Relaxed structures: PbCdSnTe3

One point defect at a time was put into PbCdSnTe3: Te vacancy (next to 3 Pb and 3 Sn); Sn-on-Te antisite (next to 3 Pb and 3 Sn); Pb interstitial. The perfect cell has 24 atoms. Its lattice was held, and the atoms relaxed.

PbCdSnTe3 (P3m1), relaxed in LDA (CP2K):
{"group": "P3m1", "cell": {"a": 4.394, "c": 10.648}, "sites": [["Cd", "1b", "1/3", "2/3", 0.8323], ["Pb", "1a", 0, 0, 0.1629], ["Sn", "1c", "2/3", "1/3", 0.5071], ["Te", "1a", 0, 0, 0.6772], ["Te", "1b", "1/3", "2/3", 0.3386], ["Te", "1c", "2/3", "1/3", 0.982]]}

A neutral Te vacancy (next to 3 Pb and 3 Sn) in PbCdSnTe3 (P3m1), 24-atom cell, relaxed in r2SCAN (VASP):
{"group": "P3m1", "cell": {"a": 8.973, "c": 10.922}, "sites": [["Cd", "1a", 0, 0, 0.1806], ["Cd", "3d", 0.5157, 0.0315, 0.1555], ["Pb", "1b", "1/3", "2/3", 0.844], ["Pb", "3d", 0.2858, 0.1429, 0.8292], ["Sn", "1c", "2/3", "1/3", 0.4991], ["Sn", "3d", 0.1742, 0.3483, 0.495], ["Te", "1b", "1/3", "2/3", 0.3343], ["Te", "1c", "2/3", "1/3", 0.9955], ["Te", "3d", 0.0002, 0.5001, 0.6659], ["Te", "3d", 0.166, 0.332, 0.0241], ["Te", "3d", 0.3362, 0.1681, 0.3261]]}

A neutral Te vacancy (next to 3 Pb and 3 Sn) in PbCdSnTe3 (P3m1), 24-atom cell, relaxed in PBEsol (GPAW):
{"group": "P3m1", "cell": {"a": 8.838, "c": 10.722}, "sites": [["Cd", "1a", 0, 0, 0.174], ["Cd", "3d", 0.5087, 0.0173, 0.1612], ["Pb", "1b", "1/3", "2/3", 0.8435], ["Pb", "3d", 0.3043, 0.1522, 0.8301], ["Sn", "1c", "2/3", "1/3", 0.4953], ["Sn", "3d", 0.1682, 0.3364, 0.4959], ["Te", "1b", "1/3", "2/3", 0.3369], ["Te", "1c", "2/3", "1/3", 0.9922], ["Te", "3d", 0.1667, 0.3335, 0.0246], ["Te", "3d", 0.3355, 0.1678, 0.3236], ["Te", "3d", 0.5003, 0.0006, 0.6643]]}

A neutral Te vacancy (next to 3 Pb and 3 Sn) in PbCdSnTe3 (P3m1), 24-atom cell, relaxed in LDA (CP2K):
{"group": "P3m1", "cell": {"a": 8.787, "c": 10.648}, "sites": [["Cd", "1a", 0, 0, 0.1703], ["Cd", "3d", 0.504, 0.0081, 0.1652], ["Pb", "1b", "1/3", "2/3", 0.8415], ["Pb", "3d", 0.3168, 0.1584, 0.8324], ["Sn", "1c", "2/3", "1/3", 0.4941], ["Sn", "3d", 0.1655, 0.331, 0.4975], ["Te", "1b", "1/3", "2/3", 0.3434], ["Te", "1c", "2/3", "1/3", 0.9882], ["Te", "3d", 0.1674, 0.3347, 0.0201], ["Te", "3d", 0.3354, 0.1677, 0.3224], ["Te", "3d", 0.5003, 0.0005, 0.6635]]}

A neutral Sn-on-Te antisite (next to 3 Pb and 3 Sn) in PbCdSnTe3 (P3m1), 24-atom cell, relaxed in r2SCAN (VASP):
{"group": "P3m1", "cell": {"a": 8.973, "c": 10.922}, "sites": [["Cd", "1a", 0, 0, 0.1734], ["Cd", "3d", 0.5014, 0.0027, 0.1739], ["Pb", "1b", "1/3", "2/3", 0.8398], ["Pb", "3d", 0.3194, 0.1597, 0.8371], ["Sn", "1a", 0, 0, 0.6485], ["Sn", "1c", "2/3", "1/3", 0.4914], ["Sn", "3d", 0.1629, 0.3258, 0.5016], ["Te", "1b", "1/3", "2/3", 0.3139], ["Te", "1c", "2/3", "1/3", 0.0177], ["Te", "3d", 0.0027, 0.5014, 0.6538], ["Te", "3d", 0.1655, 0.331, 0.0151], ["Te", "3d", 0.3305, 0.1652, 0.3234]]}

A neutral Sn-on-Te antisite (next to 3 Pb and 3 Sn) in PbCdSnTe3 (P3m1), 24-atom cell, relaxed in PBEsol (GPAW):
{"group": "P3m1", "cell": {"a": 8.838, "c": 10.722}, "sites": [["Cd", "1a", 0, 0, 0.1709], ["Cd", "3d", 0.5009, 0.0018, 0.1705], ["Pb", "1b", "1/3", "2/3", 0.8387], ["Pb", "3d", 0.3207, 0.1604, 0.8353], ["Sn", "1a", 0, 0, 0.6511], ["Sn", "1c", "2/3", "1/3", 0.4917], ["Sn", "3d", 0.163, 0.326, 0.4987], ["Te", "1b", "1/3", "2/3", 0.3185], ["Te", "1c", "2/3", "1/3", 0.0182], ["Te", "3d", 0.0017, 0.5008, 0.6567], ["Te", "3d", 0.166, 0.332, 0.0194], ["Te", "3d", 0.3315, 0.1657, 0.3231]]}

A neutral Sn-on-Te antisite (next to 3 Pb and 3 Sn) in PbCdSnTe3 (P3m1), 24-atom cell, relaxed in LDA (CP2K):
{"group": "P3m1", "cell": {"a": 8.787, "c": 10.648}, "sites": [["Cd", "1a", 0, 0, 0.1704], ["Cd", "3d", 0.5009, 0.0019, 0.1696], ["Pb", "1b", "1/3", "2/3", 0.8385], ["Pb", "3d", 0.3188, 0.1594, 0.8344], ["Sn", "1a", 0, 0, 0.6528], ["Sn", "1c", "2/3", "1/3", 0.4935], ["Sn", "3d", 0.1621, 0.3242, 0.5009], ["Te", "1b", "1/3", "2/3", 0.319], ["Te", "1c", "2/3", "1/3", 0.0154], ["Te", "3d", 0.0016, 0.5008, 0.6586], ["Te", "3d", 0.1659, 0.3319, 0.0162], ["Te", "3d", 0.3316, 0.1658, 0.3238]]}

A neutral Pb interstitial in PbCdSnTe3 (P3m1), 24-atom cell, relaxed in r2SCAN (VASP):
25
Lattice="8.9728 0 0 -4.4864 7.7707 0 0 0 10.9219" pbc="T T T"
Te 0.11 7.611 0.033
Te 4.373 7.616 0.03
Te 6.73 3.723 0.051
Pb 2.242 0.983 1.731
Cd 6.734 1.263 1.718
Cd -0.262 5.176 1.686
Cd 4.76 5.187 1.676
Cd 2.271 4.08 2.809
Te -0.091 2.439 3.552
Te 4.588 2.419 3.557
Te -2.244 6.262 3.641
Te 2.234 6.74 3.594
Sn 6.728 3.702 5.389
Sn -0.03 7.679 5.367
Sn 4.508 7.682 5.361
Sn 2.239 3.749 5.801
Te 6.726 1.14 7.167
Te 2.24 1.168 7.247
Te -0.061 5.061 7.192
Te 4.544 5.063 7.188
Pb 2.241 6.329 9.009
Pb -0.036 2.445 9.071
Pb 4.517 2.446 9.074
Pb -2.244 6.369 9.172
Te 2.236 3.753 10.871

A neutral Pb interstitial in PbCdSnTe3 (P3m1), 24-atom cell, relaxed in PBEsol (GPAW):
25
Lattice="8.8381 0 0 -4.4191 7.6541 0 0 0 10.7215" pbc="T T T"
Te 0.144 7.506 0.05
Te 4.273 7.51 0.046
Te 6.63 3.665 0.083
Cd 4.671 5.119 1.642
Pb 2.209 0.976 1.691
Cd 6.632 1.244 1.719
Cd -0.241 5.111 1.653
Cd 2.229 4.02 2.695
Te -0.082 2.4 3.5
Te 4.507 2.387 3.504
Te -2.211 6.155 3.568
Te 2.203 6.625 3.556
Sn 6.628 3.643 5.293
Sn -4.364 7.557 5.286
Sn -0.062 7.554 5.29
Sn 2.207 3.711 5.643
Te 6.625 1.106 7.014
Te 2.208 1.145 7.13
Te -0.088 4.994 7.064
Te 4.505 4.996 7.062
Pb 2.208 6.225 8.823
Pb -0.062 2.407 8.888
Pb 4.477 2.408 8.893
Pb -2.21 6.288 9.033
Te 2.204 3.68 10.623

A neutral Pb interstitial in PbCdSnTe3 (P3m1), 24-atom cell, relaxed in LDA (CP2K):
25
Lattice="8.7872 0 0 -4.3936 7.6099 0 0 0 10.6485" pbc="T T T"
Te 6.591 3.649 0.043
Te 0.114 7.47 0.026
Te 4.279 7.47 0.025
Cd -0.233 5.072 1.634
Cd 4.629 5.073 1.632
Pb 2.196 0.974 1.675
Cd 6.591 1.232 1.667
Cd 2.2 3.99 2.697
Te -0.102 2.365 3.477
Te 4.497 2.363 3.477
Te -2.197 6.14 3.543
Te 2.196 6.603 3.529
Sn 6.59 3.637 5.268
Sn -0.052 7.508 5.261
Sn 4.444 7.509 5.26
Sn 2.197 3.678 5.62
Te 6.59 1.112 6.993
Te -0.066 4.964 7.036
Te 4.459 4.964 7.036
Te 2.196 1.138 7.093
Pb -0.051 2.394 8.833
Pb 4.444 2.394 8.834
Pb 2.196 6.204 8.781
Pb -2.197 6.245 8.96
Te 2.196 3.659 10.533
